Relaxed structures: YScPtPd

In YScPtPd, every Sc atom was replaced by Ti, Zr or Hf. Each began in the structure of YScPtPd, and the atoms and the lattice relaxed within its symmetry.

YScPtPd (F-43m), relaxed in PBEsol (our DFT code):
{"group": "F-43m", "cell": {"a": 6.727}, "sites": [["Pd", "4c", 0.25, 0.25, 0.25], ["Pt", "4d", 0.25, 0.25, 0.75], ["Sc", "4b", 0, 0, 0.5], ["Y", "4a", 0, 0, 0]]}

YScPtPd (F-43m), relaxed in optB86b-vdW (VASP):
{"group": "F-43m", "cell": {"a": 6.764}, "sites": [["Pd", "4c", 0.25, 0.25, 0.25], ["Pt", "4d", 0.25, 0.25, 0.75], ["Sc", "4b", 0, 0, 0.5], ["Y", "4a", 0, 0, 0]]}

YScPtPd (F-43m), relaxed in vdW-DF2 (VASP):
{"group": "F-43m", "cell": {"a": 6.976}, "sites": [["Pd", "4c", 0.25, 0.25, 0.25], ["Pt", "4d", 0.25, 0.25, 0.75], ["Sc", "4b", 0, 0, 0.5], ["Y", "4a", 0, 0, 0]]}

YScPtPd (F-43m), relaxed in HSE06 (our DFT code):
{"group": "F-43m", "cell": {"a": 6.794}, "sites": [["Pd", "4c", 0.25, 0.25, 0.25], ["Pt", "4d", 0.25, 0.25, 0.75], ["Sc", "4b", 0, 0, 0.5], ["Y", "4a", 0, 0, 0]]}

YScPtPd (F-43m), relaxed in BLYP (SIESTA):
{"group": "F-43m", "cell": {"a": 6.9}, "sites": [["Pd", "4c", 0.25, 0.25, 0.25], ["Pt", "4d", 0.25, 0.25, 0.75], ["Sc", "4b", 0, 0, 0.5], ["Y", "4a", 0, 0, 0]]}

YTiPtPd (F-43m), unstable to distortion according to a learned potential, relaxed in PBEsol (our DFT code):
{"group": "F-43m", "cell": {"a": 6.601}, "sites": [["Pd", "4c", 0.25, 0.25, 0.25], ["Pt", "4d", 0.25, 0.25, 0.75], ["Ti", "4b", 0, 0, 0.5], ["Y", "4a", 0, 0, 0]]}

YTiPtPd (F-43m), unstable to distortion according to a learned potential, relaxed in optB86b-vdW (VASP):
{"group": "F-43m", "cell": {"a": 6.641}, "sites": [["Pd", "4c", 0.25, 0.25, 0.25], ["Pt", "4d", 0.25, 0.25, 0.75], ["Ti", "4b", 0, 0, 0.5], ["Y", "4a", 0, 0, 0]]}

YTiPtPd (F-43m), unstable to distortion according to a learned potential, relaxed in vdW-DF2 (VASP):
{"group": "F-43m", "cell": {"a": 6.858}, "sites": [["Pd", "4c", 0.25, 0.25, 0.25], ["Pt", "4d", 0.25, 0.25, 0.75], ["Ti", "4b", 0, 0, 0.5], ["Y", "4a", 0, 0, 0]]}

YTiPtPd (F-43m), unstable to distortion according to a learned potential, relaxed in HSE06 (our DFT code):
{"group": "F-43m", "cell": {"a": 6.667}, "sites": [["Pd", "4c", 0.25, 0.25, 0.25], ["Pt", "4d", 0.25, 0.25, 0.75], ["Ti", "4b", 0, 0, 0.5], ["Y", "4a", 0, 0, 0]]}

YTiPtPd (F-43m), unstable to distortion according to a learned potential, relaxed in BLYP (SIESTA):
{"group": "F-43m", "cell": {"a": 6.784}, "sites": [["Pd", "4c", 0.25, 0.25, 0.25], ["Pt", "4d", 0.25, 0.25, 0.75], ["Ti", "4b", 0, 0, 0.5], ["Y", "4a", 0, 0, 0]]}

YZrPtPd (F-43m), unstable to distortion according to a learned potential, relaxed in PBEsol (our DFT code):
{"group": "F-43m", "cell": {"a": 6.757}, "sites": [["Pd", "4c", 0.25, 0.25, 0.25], ["Pt", "4d", 0.25, 0.25, 0.75], ["Y", "4a", 0, 0, 0], ["Zr", "4b", 0, 0, 0.5]]}

YZrPtPd (F-43m), unstable to distortion according to a learned potential, relaxed in optB86b-vdW (VASP):
{"group": "F-43m", "cell": {"a": 6.796}, "sites": [["Pd", "4c", 0.25, 0.25, 0.25], ["Pt", "4d", 0.25, 0.25, 0.75], ["Y", "4a", 0, 0, 0], ["Zr", "4b", 0, 0, 0.5]]}

YZrPtPd (F-43m), unstable to distortion according to a learned potential, relaxed in vdW-DF2 (VASP):
{"group": "F-43m", "cell": {"a": 7.012}, "sites": [["Pd", "4c", 0.25, 0.25, 0.25], ["Pt", "4d", 0.25, 0.25, 0.75], ["Y", "4a", 0, 0, 0], ["Zr", "4b", 0, 0, 0.5]]}

YZrPtPd (F-43m), unstable to distortion according to a learned potential, relaxed in HSE06 (our DFT code):
{"group": "F-43m", "cell": {"a": 6.823}, "sites": [["Pd", "4c", 0.25, 0.25, 0.25], ["Pt", "4d", 0.25, 0.25, 0.75], ["Y", "4a", 0, 0, 0], ["Zr", "4b", 0, 0, 0.5]]}

YZrPtPd (F-43m), unstable to distortion according to a learned potential, relaxed in BLYP (SIESTA):
{"group": "F-43m", "cell": {"a": 6.931}, "sites": [["Pd", "4c", 0.25, 0.25, 0.25], ["Pt", "4d", 0.25, 0.25, 0.75], ["Y", "4a", 0, 0, 0], ["Zr", "4b", 0, 0, 0.5]]}

YHfPtPd (F-43m), unstable to distortion according to a learned potential, relaxed in PBEsol (our DFT code):
{"group": "F-43m", "cell": {"a": 6.734}, "sites": [["Hf", "4b", 0, 0, 0.5], ["Pd", "4c", 0.25, 0.25, 0.25], ["Pt", "4d", 0.25, 0.25, 0.75], ["Y", "4a", 0, 0, 0]]}

YHfPtPd (F-43m), unstable to distortion according to a learned potential, relaxed in optB86b-vdW (VASP):
{"group": "F-43m", "cell": {"a": 6.766}, "sites": [["Hf", "4b", 0, 0, 0.5], ["Pd", "4c", 0.25, 0.25, 0.25], ["Pt", "4d", 0.25, 0.25, 0.75], ["Y", "4a", 0, 0, 0]]}

YHfPtPd (F-43m), unstable to distortion according to a learned potential, relaxed in vdW-DF2 (VASP):
{"group": "F-43m", "cell": {"a": 6.979}, "sites": [["Hf", "4b", 0, 0, 0.5], ["Pd", "4c", 0.25, 0.25, 0.25], ["Pt", "4d", 0.25, 0.25, 0.75], ["Y", "4a", 0, 0, 0]]}

YHfPtPd (F-43m), unstable to distortion according to a learned potential, relaxed in HSE06 (our DFT code):
{"group": "F-43m", "cell": {"a": 6.807}, "sites": [["Hf", "4b", 0, 0, 0.5], ["Pd", "4c", 0.25, 0.25, 0.25], ["Pt", "4d", 0.25, 0.25, 0.75], ["Y", "4a", 0, 0, 0]]}

YHfPtPd (F-43m), unstable to distortion according to a learned potential, relaxed in BLYP (SIESTA):
{"group": "F-43m", "cell": {"a": 6.9}, "sites": [["Hf", "4b", 0, 0, 0.5], ["Pd", "4c", 0.25, 0.25, 0.25], ["Pt", "4d", 0.25, 0.25, 0.75], ["Y", "4a", 0, 0, 0]]}

YTiPtPd (F-43m), held on the lattice of YScPtPd, relaxed in r2SCAN (our DFT code):
{"group": "F-43m", "cell": {"a": 6.787}, "sites": [["Pd", "4c", 0.25, 0.25, 0.25], ["Pt", "4d", 0.25, 0.25, 0.75], ["Ti", "4b", 0, 0, 0.5], ["Y", "4a", 0, 0, 0]]}

YTiPtPd (F-43m), held on the lattice of YScPtPd, relaxed in PBEsol (our DFT code):
{"group": "F-43m", "cell": {"a": 6.727}, "sites": [["Pd", "4c", 0.25, 0.25, 0.25], ["Pt", "4d", 0.25, 0.25, 0.75], ["Ti", "4b", 0, 0, 0.5], ["Y", "4a", 0, 0, 0]]}

YTiPtPd (F-43m), held on the lattice of YScPtPd, relaxed in optB86b-vdW (VASP):
{"group": "F-43m", "cell": {"a": 6.764}, "sites": [["Pd", "4c", 0.25, 0.25, 0.25], ["Pt", "4d", 0.25, 0.25, 0.75], ["Ti", "4b", 0, 0, 0.5], ["Y", "4a", 0, 0, 0]]}

YTiPtPd (F-43m), held on the lattice of YScPtPd, relaxed in vdW-DF2 (VASP):
{"group": "F-43m", "cell": {"a": 6.976}, "sites": [["Pd", "4c", 0.25, 0.25, 0.25], ["Pt", "4d", 0.25, 0.25, 0.75], ["Ti", "4b", 0, 0, 0.5], ["Y", "4a", 0, 0, 0]]}

YTiPtPd (F-43m), held on the lattice of YScPtPd, relaxed in HSE06 (our DFT code):
{"group": "F-43m", "cell": {"a": 6.794}, "sites": [["Pd", "4c", 0.25, 0.25, 0.25], ["Pt", "4d", 0.25, 0.25, 0.75], ["Ti", "4b", 0, 0, 0.5], ["Y", "4a", 0, 0, 0]]}

YTiPtPd (F-43m), held on the lattice of YScPtPd, relaxed in BLYP (SIESTA):
{"group": "F-43m", "cell": {"a": 6.9}, "sites": [["Pd", "4c", 0.25, 0.25, 0.25], ["Pt", "4d", 0.25, 0.25, 0.75], ["Ti", "4b", 0, 0, 0.5], ["Y", "4a", 0, 0, 0]]}
